Relaxed structures: Mg3SSe2

Biaxial strain was applied to Mg3SSe2 in the (001) plane. Positive strain is tensile. Indices refer to the conventional cell of the ordered crystal (Immm). On the cubic axes of the simpler crystal in which S and Se aren't told apart, (001) is of the type {110}. The atoms and the rest of the lattice relaxed, so that the only stress is the imposed one.

Mg3SSe2 (Immm), relaxed in SOGGA11 (VASP):
{"group": "Immm", "cell": {"a": 3.796, "b": 5.38, "c": 11.411}, "sites": [["Mg", "2a", 0, 0, 0], ["Mg", "4i", 0, 0, 0.342], ["S", "2d", 0, 0.5, 0], ["Se", "4j", 0, 0.5, 0.3318]]}

Mg3SSe2 (Immm), relaxed in r2SCAN+rVV10 (VASP):
{"group": "Immm", "cell": {"a": 3.787, "b": 5.366, "c": 11.378}, "sites": [["Mg", "2a", 0, 0, 0], ["Mg", "4i", 0, 0, 0.3419], ["S", "2d", 0, 0.5, 0], ["Se", "4j", 0, 0.5, 0.3326]]}

Mg3SSe2 (Immm), relaxed in LDA (SIESTA):
{"group": "Immm", "cell": {"a": 3.782, "b": 5.355, "c": 11.358}, "sites": [["Mg", "2a", 0, 0, 0], ["Mg", "4i", 0, 0, 0.3424], ["S", "2d", 0, 0.5, 0], ["Se", "4j", 0, 0.5, 0.3322]]}

Mg3SSe2 (Immm), -2% biaxial strain in the (001) plane, relaxed in r2SCAN (VASP):
{"group": "Immm", "cell": {"a": 3.721, "b": 5.272, "c": 11.539}, "sites": [["Mg", "2a", 0, 0, 0], ["Mg", "4i", 0, 0, 0.342], ["S", "2d", 0, 0.5, 0], ["Se", "4j", 0, 0.5, 0.3327]]}

Mg3SSe2 (Immm), -2% biaxial strain in the (001) plane, relaxed in PBEsol (VASP):
{"group": "Immm", "cell": {"a": 3.71, "b": 5.257, "c": 11.514}, "sites": [["Mg", "2a", 0, 0, 0], ["Mg", "4i", 0, 0, 0.3424], ["S", "2d", 0, 0.5, 0], ["Se", "4j", 0, 0.5, 0.3322]]}

Mg3SSe2 (Immm), -2% biaxial strain in the (001) plane, relaxed in SOGGA11 (VASP):
{"group": "Immm", "cell": {"a": 3.72, "b": 5.273, "c": 11.56}, "sites": [["Mg", "2a", 0, 0, 0], ["Mg", "4i", 0, 0, 0.3422], ["S", "2d", 0, 0.5, 0], ["Se", "4j", 0, 0.5, 0.3317]]}

Mg3SSe2 (Immm), -2% biaxial strain in the (001) plane, relaxed in r2SCAN+rVV10 (VASP):
{"group": "Immm", "cell": {"a": 3.711, "b": 5.259, "c": 11.509}, "sites": [["Mg", "2a", 0, 0, 0], ["Mg", "4i", 0, 0, 0.342], ["S", "2d", 0, 0.5, 0], ["Se", "4j", 0, 0.5, 0.3326]]}

Mg3SSe2 (Immm), -2% biaxial strain in the (001) plane, relaxed in LDA (SIESTA):
{"group": "Immm", "cell": {"a": 3.706, "b": 5.248, "c": 11.489}, "sites": [["Mg", "2a", 0, 0, 0], ["Mg", "4i", 0, 0, 0.3427], ["S", "2d", 0, 0.5, 0], ["Se", "4j", 0, 0.5, 0.3322]]}

Mg3SSe2 (Immm), -1% biaxial strain in the (001) plane, relaxed in r2SCAN (VASP):
{"group": "Immm", "cell": {"a": 3.759, "b": 5.326, "c": 11.471}, "sites": [["Mg", "2a", 0, 0, 0], ["Mg", "4i", 0, 0, 0.3419], ["S", "2d", 0, 0.5, 0], ["Se", "4j", 0, 0.5, 0.3327]]}

Mg3SSe2 (Immm), -1% biaxial strain in the (001) plane, relaxed in PBEsol (VASP):
{"group": "Immm", "cell": {"a": 3.748, "b": 5.31, "c": 11.443}, "sites": [["Mg", "2a", 0, 0, 0], ["Mg", "4i", 0, 0, 0.3423], ["S", "2d", 0, 0.5, 0], ["Se", "4j", 0, 0.5, 0.3323]]}

Mg3SSe2 (Immm), -1% biaxial strain in the (001) plane, relaxed in SOGGA11 (VASP):
{"group": "Immm", "cell": {"a": 3.758, "b": 5.326, "c": 11.483}, "sites": [["Mg", "2a", 0, 0, 0], ["Mg", "4i", 0, 0, 0.3421], ["S", "2d", 0, 0.5, 0], ["Se", "4j", 0, 0.5, 0.3318]]}

Mg3SSe2 (Immm), -1% biaxial strain in the (001) plane, relaxed in r2SCAN+rVV10 (VASP):
{"group": "Immm", "cell": {"a": 3.749, "b": 5.312, "c": 11.441}, "sites": [["Mg", "2a", 0, 0, 0], ["Mg", "4i", 0, 0, 0.3419], ["S", "2d", 0, 0.5, 0], ["Se", "4j", 0, 0.5, 0.3326]]}

Mg3SSe2 (Immm), -1% biaxial strain in the (001) plane, relaxed in LDA (SIESTA):
{"group": "Immm", "cell": {"a": 3.744, "b": 5.302, "c": 11.421}, "sites": [["Mg", "2a", 0, 0, 0], ["Mg", "4i", 0, 0, 0.3426], ["S", "2d", 0, 0.5, 0], ["Se", "4j", 0, 0.5, 0.3322]]}

Mg3SSe2 (Immm), +1% biaxial strain in the (001) plane, relaxed in r2SCAN (VASP):
{"group": "Immm", "cell": {"a": 3.835, "b": 5.434, "c": 11.35}, "sites": [["Mg", "2a", 0, 0, 0], ["Mg", "4i", 0, 0, 0.3417], ["S", "2d", 0, 0.5, 0], ["Se", "4j", 0, 0.5, 0.3327]]}

Mg3SSe2 (Immm), +1% biaxial strain in the (001) plane, relaxed in PBEsol (VASP):
{"group": "Immm", "cell": {"a": 3.823, "b": 5.418, "c": 11.313}, "sites": [["Mg", "2a", 0, 0, 0], ["Mg", "4i", 0, 0, 0.3421], ["S", "2d", 0, 0.5, 0], ["Se", "4j", 0, 0.5, 0.3323]]}

Mg3SSe2 (Immm), +1% biaxial strain in the (001) plane, relaxed in SOGGA11 (VASP):
{"group": "Immm", "cell": {"a": 3.834, "b": 5.434, "c": 11.342}, "sites": [["Mg", "2a", 0, 0, 0], ["Mg", "4i", 0, 0, 0.3419], ["S", "2d", 0, 0.5, 0], ["Se", "4j", 0, 0.5, 0.3319]]}

Mg3SSe2 (Immm), +1% biaxial strain in the (001) plane, relaxed in r2SCAN+rVV10 (VASP):
{"group": "Immm", "cell": {"a": 3.825, "b": 5.42, "c": 11.319}, "sites": [["Mg", "2a", 0, 0, 0], ["Mg", "4i", 0, 0, 0.3418], ["S", "2d", 0, 0.5, 0], ["Se", "4j", 0, 0.5, 0.3326]]}

Mg3SSe2 (Immm), +1% biaxial strain in the (001) plane, relaxed in LDA (SIESTA):
{"group": "Immm", "cell": {"a": 3.82, "b": 5.409, "c": 11.299}, "sites": [["Mg", "2a", 0, 0, 0], ["Mg", "4i", 0, 0, 0.3423], ["S", "2d", 0, 0.5, 0], ["Se", "4j", 0, 0.5, 0.3322]]}

Mg3SSe2 (Immm), +2% biaxial strain in the (001) plane, relaxed in r2SCAN (VASP):
{"group": "Immm", "cell": {"a": 3.873, "b": 5.488, "c": 11.296}, "sites": [["Mg", "2a", 0, 0, 0], ["Mg", "4i", 0, 0, 0.3417], ["S", "2d", 0, 0.5, 0], ["Se", "4j", 0, 0.5, 0.3328]]}

Mg3SSe2 (Immm), +2% biaxial strain in the (001) plane, relaxed in PBEsol (VASP):
{"group": "Immm", "cell": {"a": 3.861, "b": 5.471, "c": 11.254}, "sites": [["Mg", "2a", 0, 0, 0], ["Mg", "4i", 0, 0, 0.342], ["S", "2d", 0, 0.5, 0], ["Se", "4j", 0, 0.5, 0.3323]]}

Mg3SSe2 (Immm), +2% biaxial strain in the (001) plane, relaxed in SOGGA11 (VASP):
{"group": "Immm", "cell": {"a": 3.872, "b": 5.488, "c": 11.277}, "sites": [["Mg", "2a", 0, 0, 0], ["Mg", "4i", 0, 0, 0.3418], ["S", "2d", 0, 0.5, 0], ["Se", "4j", 0, 0.5, 0.3319]]}

Mg3SSe2 (Immm), +2% biaxial strain in the (001) plane, relaxed in r2SCAN+rVV10 (VASP):
{"group": "Immm", "cell": {"a": 3.863, "b": 5.473, "c": 11.265}, "sites": [["Mg", "2a", 0, 0, 0], ["Mg", "4i", 0, 0, 0.3417], ["S", "2d", 0, 0.5, 0], ["Se", "4j", 0, 0.5, 0.3327]]}

Mg3SSe2 (Immm), +2% biaxial strain in the (001) plane, relaxed in LDA (SIESTA):
{"group": "Immm", "cell": {"a": 3.858, "b": 5.463, "c": 11.244}, "sites": [["Mg", "2a", 0, 0, 0], ["Mg", "4i", 0, 0, 0.3422], ["S", "2d", 0, 0.5, 0], ["Se", "4j", 0, 0.5, 0.3323]]}

Mg3SSe2 (Immm), +2% biaxial strain in the (001) plane, other dimensions held, relaxed in r2SCAN (VASP):
{"group": "Immm", "cell": {"a": 3.873, "b": 5.488, "c": 11.409}, "sites": [["Mg", "2a", 0, 0, 0], ["Mg", "4i", 0, 0, 0.3418], ["S", "2d", 0, 0.5, 0], ["Se", "4j", 0, 0.5, 0.3329]]}

Mg3SSe2 (Immm), +2% biaxial strain in the (001) plane, other dimensions held, relaxed in PBEsol (VASP):
{"group": "Immm", "cell": {"a": 3.861, "b": 5.471, "c": 11.375}, "sites": [["Mg", "2a", 0, 0, 0], ["Mg", "4i", 0, 0, 0.3421], ["S", "2d", 0, 0.5, 0], ["Se", "4j", 0, 0.5, 0.3325]]}

Mg3SSe2 (Immm), +2% biaxial strain in the (001) plane, other dimensions held, relaxed in SOGGA11 (VASP):
{"group": "Immm", "cell": {"a": 3.872, "b": 5.488, "c": 11.411}, "sites": [["Mg", "2a", 0, 0, 0], ["Mg", "4i", 0, 0, 0.3419], ["S", "2d", 0, 0.5, 0], ["Se", "4j", 0, 0.5, 0.332]]}

Mg3SSe2 (Immm), +2% biaxial strain in the (001) plane, other dimensions held, relaxed in r2SCAN+rVV10 (VASP):
{"group": "Immm", "cell": {"a": 3.863, "b": 5.473, "c": 11.379}, "sites": [["Mg", "2a", 0, 0, 0], ["Mg", "4i", 0, 0, 0.3418], ["S", "2d", 0, 0.5, 0], ["Se", "4j", 0, 0.5, 0.3328]]}

Mg3SSe2 (Immm), +2% biaxial strain in the (001) plane, other dimensions held, relaxed in LDA (SIESTA):
{"group": "Immm", "cell": {"a": 3.858, "b": 5.463, "c": 11.358}, "sites": [["Mg", "2a", 0, 0, 0], ["Mg", "4i", 0, 0, 0.3423], ["S", "2d", 0, 0.5, 0], ["Se", "4j", 0, 0.5, 0.3324]]}
